Ti3Nb3Al2C4 (P-3m1)

Ti3Nb3Al2C4 was derived from Ta3Nb3Al2C4 (P-3m1; itself made from Nb3AlC2 by substitution) by replacing Ta by Ti.

How was it computed?
Structure relaxed by PBE in our DFT code. Relaxed separately: the machine-learned potential PET-OMat-S.

Computing times, on virtual CPUs of a shared Intel Xeon (Granite Rapids) server
Method | k-points | One run
PBE (our DFT code) | 12×12×2 | 43 s on 1 CPU
r2SCAN (VASP) | 12×12×2 | not given
PET-OMat-S | n/a | 1.2 s on 1 CPU
One run is the wall time to compute the 12-atom cell from scratch, at fixed geometry with those k-points, plus any analysis of its bands, orbitals and charges, which differs between methods.

The density of states is a broadened average over interpolated bands, and can be 20% or more from the value at the Fermi level itself. The formation energy's elemental references include diamond-cubic C.

Where are the atoms?
data_Ti3Nb3Al2C4
_symmetry_space_group_name_H-M 'P-3m1'
_symmetry_Int_Tables_number 164
_cell_length_a 3.111
_cell_length_b 3.111
_cell_length_c 18.802
_cell_angle_alpha 90
_cell_angle_beta 90
_cell_angle_gamma 120
loop_
_atom_site_label
_atom_site_fract_x
_atom_site_fract_y
_atom_site_fract_z
C1 0.6667 0.3333 0.4279
C2 0.6667 0.3333 0.0676
Al1 0 0 0.2512
Nb1 0.3333 0.6667 0.1311
Nb2 0 0 0.5
Ti1 0.3333 0.6667 0.3708
Ti2 0 0 0

What does the calculation predict?
Formation energy (eV/atom): PBE gives −0.749, PET-OMat-S gives −0.701
Volume per atom (Å³): PBE gives 13.13, PET-OMat-S gives 13.27
Bulk modulus (GPa): PBE gives 177, PET-OMat-S gives 171
Density of states within 0.4 eV of E_F (states/eV per atom): PBE gives 0.33
Shear modulus (GPa): PBE gives 124, PET-OMat-S gives 120
Highest phonon at Γ (cm⁻¹): PBE gives 641, PET-OMat-S gives 643

It has no band gap in PBE, and the states at the Fermi level are mainly Nb d and Ti d.

What is known of its stability?
At 0 K, PBE finds no imaginary vibration at the zone centre.